Relaxed structures: Ga3PAs2

Biaxial strain was applied to Ga3PAs2 in the (10-10) plane. Positive strain is tensile. The atoms and the rest of the lattice relaxed, so that the only stress is the imposed one.

Ga3PAs2 (P63mc), -0.8% biaxial strain in the (10-10) plane, relaxed in PBEsol (Quantum ESPRESSO):
{"group": "Cmc2_1", "cell": {"a": 3.905, "b": 6.85, "c": 19.326}, "sites": [["As", "4a", 0, 0.3349, 0.8739], ["As", "4a", 0, 0.335, 0.5436], ["Ga", "4a", 0, 0.333, 0.6701], ["Ga", "4a", 0, 0.3331, 0.0001], ["Ga", "4a", 0, 0.3332, 0.3301], ["P", "4a", 0, 0.3348, 0.2083]]}

Ga3PAs2 (P63mc), +0.8% biaxial strain in the (10-10) plane, relaxed in PBEsol (Quantum ESPRESSO):
{"group": "Cmc2_1", "cell": {"a": 3.968, "b": 6.786, "c": 19.637}, "sites": [["As", "4a", 0, 0.3317, 0.5438], ["As", "4a", 0, 0.3317, 0.8741], ["Ga", "4a", 0, 0.3335, 0.9998], ["Ga", "4a", 0, 0.3335, 0.3299], ["Ga", "4a", 0, 0.3336, 0.6698], ["P", "4a", 0, 0.3319, 0.2086]]}

Ga3PAs2 (P63mc), +1.6% biaxial strain in the (10-10) plane, relaxed in PBEsol (Quantum ESPRESSO):
{"group": "Cmc2_1", "cell": {"a": 3.999, "b": 6.756, "c": 19.793}, "sites": [["As", "4a", 0, 0.3301, 0.9561], ["As", "4a", 0, 0.3302, 0.6258], ["Ga", "4a", 0, 0.3336, 0.1703], ["Ga", "4a", 0, 0.3337, 0.5003], ["Ga", "4a", 0, 0.334, 0.8303], ["P", "4a", 0, 0.3304, 0.2912]]}

Ga3PAs2 (P63mc), +1.6% biaxial strain in the (10-10) plane, other dimensions held, relaxed in PBEsol (Quantum ESPRESSO):
{"group": "Cmc2_1", "cell": {"a": 3.999, "b": 6.818, "c": 19.793}, "sites": [["As", "4a", 0, 0.3313, 0.9562], ["As", "4a", 0, 0.3314, 0.6259], ["Ga", "4a", 0, 0.3335, 0.1701], ["Ga", "4a", 0, 0.3336, 0.5002], ["Ga", "4a", 0, 0.3337, 0.8302], ["P", "4a", 0, 0.3316, 0.2913]]}
